NbVAg8 (Cmmm)

This crystal was derived from NbAu4 (I4/mmm) by replacing 50% of the Nb by V in an ordered pattern, then replacing Au by Ag.

Method
The DFT code relaxed the cell in r2SCAN, with the DFT code's soft PAW datasets, plane waves to 500 eV, Gaussian smearing of 0.1 eV. A copy was also relaxed with PBEsol and the machine-learned potential PET-OMat-S.

Computing times, on virtual CPUs of a shared AMD EPYC server
Method | k-points | One run
r2SCAN | 8×7×7 | 2 min on 1 CPU
PBEsol | 8×7×7 | 85 s on 1 CPU
PET-OMat-S | n/a | under 1 s on 1 CPU
PBEsol+DMFT (w2dynamics) | 10×10×10 | not given
One run is the wall time to compute the 10-atom cell from scratch, at fixed geometry with those k-points, plus any analysis of its bands, orbitals and charges, which differs between methods. DMFT's k-points and times are for primitive cells, which can have fewer atoms, and one run covers its bands and all the iterations of its loop.

The density of states is a broadened average over interpolated bands, and can be 20% or more from the value at the Fermi level itself.

Structure
The crystal is orthorhombic (Cmmm). Its primitive cell in fractional coordinates:
a, b, c = 3.892, 3.995, 11.02 Å; α, β, γ = 100.44°, 90°, 90°
V 0 0 0
Nb 0.5 0.5 0
Ag 0 0.1998 0.3997
Ag 0.5 0.7 0.3999
Ag 0.5 0.3 0.6001
Ag 0 0.8002 0.6003
Ag 0 0.4004 0.8009
Ag 0.5 0.9009 0.8018
Ag 0.5 0.0991 0.1982
Ag 0 0.5996 0.1991

Properties
Formation energy (eV/atom): r2SCAN gives 0.174, PBEsol gives 0.144, PET-OMat-S gives 0.151
Volume per atom (Å³): r2SCAN gives 16.85, PBEsol gives 16.30, PET-OMat-S gives 17.39
Bulk modulus (GPa): PBEsol gives 137, PET-OMat-S gives 102
Density of states at E_F (states/eV per atom): r2SCAN gives 0.60, PBEsol gives 0.59
Shear modulus (GPa): PBEsol gives 37, PET-OMat-S gives 28
Debye temperature from elasticity (K): PBEsol gives 252, PET-OMat-S gives 220
Highest phonon at Γ (cm⁻¹): r2SCAN gives 196, PBEsol gives 206, PET-OMat-S gives 190

It has no band gap in r2SCAN. The hybrid HSE06 in a DFT program has no result, as it relaxes the crystal to another structure. Dynamical mean-field theory (PBEsol+DMFT in w2dynamics; U = 3 eV and J = 0.48 eV on Nb d; U = 4.9 eV and J = 0.64 eV on V d) describes the paramagnet at 600 K. Such results depend on U and J. The paramagnet is a metal whose quasiparticles are damped, so its mass enhancement is rough. It has a mass enhancement of 1.5 and unscreened d moments of up to 1.1 μB.

Stability
At 0 K, r2SCAN finds no imaginary vibration at the zone centre. In r2SCAN it is unstable against its elements.